Relaxed structures: AlGaMgO4

In AlGaMgO4, every O atom was replaced by S or Se. Each began in the structure of AlGaMgO4, and the atoms and the lattice relaxed within its symmetry.

AlGaMgO4 (R3m), relaxed in r2SCAN (VASP):
{"group": "R3m", "cell": {"a": 3.139, "c": 25.305}, "sites": [["Al", "3a", 0, 0, 0.0032], ["Ga", "3a", 0, 0, 0.7852], ["Mg", "3a", 0, 0, 0.2225], ["O", "3a", 0, 0, 0.1189], ["O", "3a", 0, 0, 0.3004], ["O", "3a", 0, 0, 0.7056], ["O", "3a", 0, 0, 0.8643]]}

AlGaMgS4 (R3m), relaxed in PBE (VASP):
{"group": "R3m", "cell": {"a": 3.737, "c": 36.313}, "sites": [["Al", "3a", 0, 0, 0.0002], ["Ga", "3a", 0, 0, 0.7677], ["Mg", "3a", 0, 0, 0.2282], ["S", "3a", 0, 0, 0.1264], ["S", "3a", 0, 0, 0.3021], ["S", "3a", 0, 0, 0.7041], ["S", "3a", 0, 0, 0.8713]]}

AlGaMgS4 (R3m), relaxed in r2SCAN (VASP):
{"group": "R3m", "cell": {"a": 3.706, "c": 35.949}, "sites": [["Al", "3a", 0, 0, 0.0002], ["Ga", "3a", 0, 0, 0.7681], ["Mg", "3a", 0, 0, 0.2281], ["S", "3a", 0, 0, 0.1262], ["S", "3a", 0, 0, 0.3019], ["S", "3a", 0, 0, 0.7045], ["S", "3a", 0, 0, 0.8711]]}

AlGaMgS4 (R3m), relaxed in LDA (CP2K):
{"group": "R3m", "cell": {"a": 3.667, "c": 35.149}, "sites": [["Al", "3a", 0, 0, 0.0007], ["Ga", "3a", 0, 0, 0.7698], ["Mg", "3a", 0, 0, 0.2273], ["S", "3a", 0, 0, 0.1289], ["S", "3a", 0, 0, 0.3013], ["S", "3a", 0, 0, 0.7047], ["S", "3a", 0, 0, 0.8674]]}

AlGaMgSe4 (R3m), relaxed in r2SCAN (VASP):
{"group": "R3m", "cell": {"a": 3.897, "c": 38.172}, "sites": [["Al", "3a", 0, 0, 0.0003], ["Ga", "3a", 0, 0, 0.7674], ["Mg", "3a", 0, 0, 0.2287], ["Se", "3a", 0, 0, 0.1273], ["Se", "3a", 0, 0, 0.3012], ["Se", "3a", 0, 0, 0.7041], ["Se", "3a", 0, 0, 0.871]]}

AlGaMgSe4 (R3m), relaxed in LDA (CP2K):
{"group": "R3m", "cell": {"a": 3.852, "c": 37.466}, "sites": [["Al", "3a", 0, 0, 0.9993], ["Ga", "3a", 0, 0, 0.2314], ["Mg", "3a", 0, 0, 0.7715], ["Se", "3a", 0, 0, 0.1321], ["Se", "3a", 0, 0, 0.2959], ["Se", "3a", 0, 0, 0.6993], ["Se", "3a", 0, 0, 0.8705]]}
